Relaxed structures: ScInGa2O6

In ScInGa2O6, every Sc atom was replaced by Al, Y, Gd or Lu. Each began in the structure of ScInGa2O6, and the atoms and the lattice relaxed within its symmetry.

AlInGa2O6 (Cm), relaxed in PBE (VASP):
{"group": "Cm", "cell": {"a": 11.55, "b": 3.166, "c": 6.767, "beta": 108.77}, "sites": [["Al", "2a", 0.3478, 0, 0.6851], ["Ga", "2a", 0.1012, 0, 0.8178], ["Ga", "2a", 0.1454, 0.5, 0.4042], ["In", "2a", 0.3554, 0.5, 0.1594], ["O", "2a", 0.0146, 0.5, 0.7375], ["O", "2a", 0.1686, 0, 0.5826], ["O", "2a", 0.2114, 0, 0.0815], ["O", "2a", 0.3167, 0.5, 0.4587], ["O", "2a", 0.3489, 0.5, 0.8397], ["O", "2a", 0.49, 0, 0.2335]]}

LuInGa2O6 (Cm), held on the lattice of ScInGa2O6, relaxed in PBE (VASP):
{"group": "Cm", "cell": {"a": 12.901, "b": 3.237, "c": 6.136, "beta": 103.39}, "sites": [["Ga", "2a", 0.0987, 0, 0.7991], ["Ga", "2a", 0.1569, 0.5, 0.3078], ["In", "2a", 0.4134, 0.5, 0.1969], ["Lu", "2a", 0.3424, 0, 0.6721], ["O", "2a", 0.0071, 0.5, 0.2866], ["O", "2a", 0.0173, 0.5, 0.7674], ["O", "2a", 0.1579, 0, 0.1122], ["O", "2a", 0.1661, 0, 0.5567], ["O", "2a", 0.3149, 0.5, 0.4191], ["O", "2a", 0.3253, 0.5, 0.8821]]}
